Computed properties of Li2CdPbO4 (P2/m)

This crystal was modelled from Na2CdPbO4 (P2/m) by replacing Na by Li.

How was it computed?
r2SCAN: meta-GGA DFT (VASP), gave the structure
HSE06: hybrid DFT (VASP), at the r2SCAN geometry
PBEsol: plane-wave DFT (VASP), relaxed for itself

Computing times, on virtual CPUs of a shared Intel Xeon server
Method | k-points | One run
r2SCAN (VASP) | 7×12×7 | 2.8 min on 4 CPUs
PBEsol (VASP) | 7×12×7 | 4 min on 1 CPU
HSE06 (VASP) | 4×7×4 | 27 min on 16 CPUs
TPSSh (VASP) | 3×5×3 | 21 min on 16 CPUs
RPA@r2SCAN (VASP) | n/a | 1.9 h on 16 CPUs
One run is the wall time to compute the 8-atom cell from scratch, at fixed geometry with those k-points, plus any analysis of its bands, orbitals and charges, which differs between methods. Semilocal runs correct the energies, forces and stresses of TPSSh (VASP) for a coarse k-mesh, and a single run's time leaves them out. The RPA's time for a cell covers about twenty starts of its program, on the primitive cell and several k-meshes, which count as one run.

Spin-orbit coupling is left out of the properties listed below, though the crystal holds Pb.

Where are the atoms?
{"space_group": "P2/m (No. 10)", "abc_angstrom": [5.395, 3.238, 5.71], "angles": [90, 111.41, 90], "sites": [["O", "2m", 0.2429, 0, 0.7561], ["O", "2n", 0.2577, 0.5, 0.223], ["Li", "1a", 0, 0, 0], ["Li", "1f", 0, 0.5, 0.5], ["Cd", "1g", 0.5, 0, 0.5], ["Pb", "1e", 0.5, 0.5, 0]]}

Li has 6 O at 2.21 to 2.46 Å; Cd has 6 O at 2.31 to 2.35 Å; Pb has 6 O at 2.13 to 2.25 Å.

What does the calculation predict?
Property | Method and value
Band gap (eV) | r2SCAN gives 1.08, HSE06 gives 2.02, PBEsol gives 0.60
Formation energy (eV/atom) | r2SCAN gives −1.499, PBEsol gives −1.384
Volume per atom (Å³) | r2SCAN gives 11.61, PBEsol gives 11.58
Bulk modulus (GPa) | PBEsol gives 87
Harmonic-mean electron mass (m_e) | r2SCAN gives 0.352
Harmonic-mean hole mass (m_e) | r2SCAN gives 1.09

In r2SCAN the gap is indirect; the valence edge is mainly O p; the conduction edge is mainly O p and Pb s.

What is known of its stability?
At 0 K, the machine-learned potential MACE-MPA-0 finds it unstable, with imaginary vibration at the zone centre (down to 109i cm⁻¹). The RPA's numerical error is about 5 meV per atom in a crystal with a clear gap and 15 in one without, or at times three times that, so it doesn't resolve smaller differences. In RPA@r2SCAN (VASP), at the r2SCAN geometry, this crystal's formation energy from the elements is −1.472 eV/atom.